Cubic Y2MnS4 from first principles

The starting structure is a calculated one from the Alexandria database (agm005935010).

PBEsol: plane-wave DFT (VASP), gave the structure
HSE06: hybrid DFT (Quantum ESPRESSO), at the PBEsol geometry
PET-OMat-S: machine-learned potential, relaxed for itself

Computing times, on virtual CPUs of a shared Intel Xeon server
Method | k-points | One run
PBEsol (VASP) | 4×4×4 | not given
rSCAN (VASP) | 4×4×4 | not given
mBEEF (VASP) | 4×4×4 | not given
HSE06 (Quantum ESPRESSO) | 2×2×2 | 9.2 min on 16 CPUs
HSEsol (VASP) | 2×2×2 | not given
PET-OMat-S | n/a | under 1 s on 1 CPU
PBEsol+DMFT (w2dynamics) | 6×6×6 | not given
One run is the wall time to compute the 14-atom cell from scratch, at fixed geometry with those k-points, plus any analysis of its bands, orbitals and charges, which differs between methods. DMFT's k-points and times are for primitive cells, which can have fewer atoms, and one run covers its bands and all the iterations of its loop.

The formation energy's elemental references include antiferromagnetic fcc Mn and the S8 molecule. Bulk Y2MnS4 was computed with parallel spins. At its relaxed geometry under PBEsol, one antiparallel start ends within 15 meV per magnetic atom, so the true order is left open.

The crystal is cubic (Fd-3m). Its primitive cell in extended XYZ format, in Å:
14
Lattice="5.4635 3.8633 3.8633 5.4635 3.8633 -3.8633 0 7.7266 0" pbc="T T T"
S 9.538 13.489 0
S 4.12 5.827 0
S 6.807 7.727 1.9
S 6.852 11.59 -1.9
S 9.538 9.69 0
S 4.12 9.626 0
S 6.807 7.727 -1.9
S 6.852 11.59 1.9
Mn 0 0 0
Mn 2.732 3.863 0
Y 6.829 9.658 0
Y 4.098 7.727 -1.932
Y 6.829 5.795 0
Y 4.098 7.727 1.932

Method | Band gap (eV) | Formation energy (eV/atom) | Spin moment per atom (μB) | Volume per atom (Å³)
PBEsol | 0.64 | −1.638 | 0.71 | 23.30
HSE06 | 1.94 | n/a | 0.71 | n/a
PET-OMat-S | n/a | −1.671 | n/a | 24.35

In PBEsol the valence edge is mainly S p and Mn d; the conduction edge is mainly Y d and Mn s. Dynamical mean-field theory (PBEsol+DMFT in w2dynamics; U = 6 eV and J = 0.76 eV on Mn d; a static U of 3 eV on S p) describes the paramagnet at 600 K. Such results depend on U and J, and a gap is typically 0.6 eV off. The paramagnet is an insulator, whose states are 27% Mn d just below the gap and 0% just above. It has a gap of about 1.8 eV and unscreened d moments of up to 4.7 μB.

At 0 K, PBEsol finds no imaginary vibration at the zone centre.